Monoclinic NaCrSi3O8 from first principles

The starting structure is that of NaAlSi3O8 (Pc), with Al replaced by Cr.

Method
VASP relaxed the atoms and the lattice in PBE+U, with PBE PAW potentials (O, Na_pv, Si, Cr_pv), a 520 eV cutoff, Gaussian smearing of 0.05 eV, U = 3.7 eV on Cr d and 4×5×3 k-points along the computed cell's own vectors. r2SCAN was run once at that geometry, with no U, from the same starting spins. Its potential for Cr has the 3p shell in the core. The spins are collinear and spin–orbit coupling is left out, so no moment has an orbital part. An atom's moment is the part within a sphere round it, so the atoms' moments needn't add up to the cell's. In a test, such moments on V to Ni lay typically 0.2 to 0.4 μB from measured ordered moments. In a test, a search of spin orders like the one below ended with antiparallel spins for three in four known antiferromagnets, and with parallel ones for seven in eight ferromagnets.

Computing times, on virtual CPUs of a shared server
Method | k-points | Work | Runs | Total CPU time
PBE+U (VASP) | 4×5×3 | 1 cell of 26 atoms, relaxed | 4 | 2 h
r2SCAN (VASP) | 4×5×3 | 1 cell of 26 atoms, fixed geometry | 1 | 70 min
A total includes any relaxation, mostly from another method's geometry, and further runs for band edges, spin states, other properties or references, whose cells and meshes can differ.

The atoms moved far, or the cell changed much in shape, as it relaxed. So its bonds may not be those of the starting structure. The PBE+U formation energy is against the pure elements, each relaxed by the same method but with no U on Cr. It includes the fitted corrections of Wang et al. (2021) that the Materials Project uses: −0.687 eV for each O and −1.999 eV for each Cr. In a test on known compounds, such values lay typically 0.05 eV per atom from measured enthalpies, and over 0.18 in one case of ten. It doesn't show whether the crystal is stable against other compounds.

Structure
The crystal is monoclinic (Pc). Its 26-atom cell in JSON:
{"lattice_angstrom": [[8.1993, 0.0, -0.3354], [0.0, 4.9948, 0.0], [-8.2806, 0.0, 9.0415]], "species": ["O", "O", "O", "O", "O", "O", "O", "O", "O", "O", "O", "O", "O", "O", "O", "O", "Na", "Na", "Si", "Si", "Si", "Si", "Si", "Si", "Cr", "Cr"], "fractional": [[0.5192, 0.5831, 0.6887], [0.9785, 0.7479, 0.2804], [0.506, 0.0432, 0.8016], [0.8985, 0.2483, 0.1825], [0.506, 0.9568, 0.3016], [0.8985, 0.7517, 0.6825], [0.5192, 0.4169, 0.1887], [0.9785, 0.2521, 0.7804], [0.199, 0.4444, 0.7119], [0.9042, 0.1265, 0.398], [0.9042, 0.8735, 0.898], [0.199, 0.5556, 0.2119], [0.2931, 0.1258, 0.4788], [0.7305, 0.6259, 0.9854], [0.7305, 0.3741, 0.4854], [0.2931, 0.8742, 0.9788], [0.4806, 0.2501, 0.9718], [0.4806, 0.7499, 0.4718], [0.0229, 0.0603, 0.3346], [0.654, 0.782, 0.8364], [0.9606, 0.5497, 0.1643], [0.654, 0.218, 0.3364], [0.9606, 0.4503, 0.6643], [0.0229, 0.9397, 0.8346], [0.3265, 0.2936, 0.6394], [0.3265, 0.7064, 0.1394]]}

Spin moments in μB, in the same order of atoms:
PBE+U: −0.01 0.00 −0.01 0.00 −0.01 0.00 −0.01 0.00 0.01 0.00 0.00 0.01 0.01 0.00 0.00 0.01 0.00 0.00 0.00 0.01 0.00 0.01 0.00 0.00 2.88 2.88
r2SCAN: 0.00 0.00 0.01 0.00 0.01 0.00 0.00 0.00 0.03 0.00 0.00 0.03 0.03 0.00 0.00 0.03 0.00 0.00 0.00 0.01 0.00 0.01 0.00 0.00 2.81 2.81

Results
Net spin moment of the 26-atom cell: PBE+U gives 6.00 μB, r2SCAN gives 6.00 μB
Formation energy: PBE+U gives −2.886 eV/atom
Volume: PBE+U gives 13.71 Å³ per atom

In PBE+U the state given has parallel spins, and a gap at the computed k-points. Its spins started with sizes of 4 μB on Cr. The crystal was first relaxed from a start with parallel spins, and one other pattern of signs was then tried at that geometry. The first state is the one given. The other had antiparallel spins that cancel, and lay within 1 meV per atom of Cr of it, above or below. So small a difference leaves the true order open. The relaxation kept the symmetry of the atoms and their starting spins. Any distortions of under 0.02 Å were then averaged out.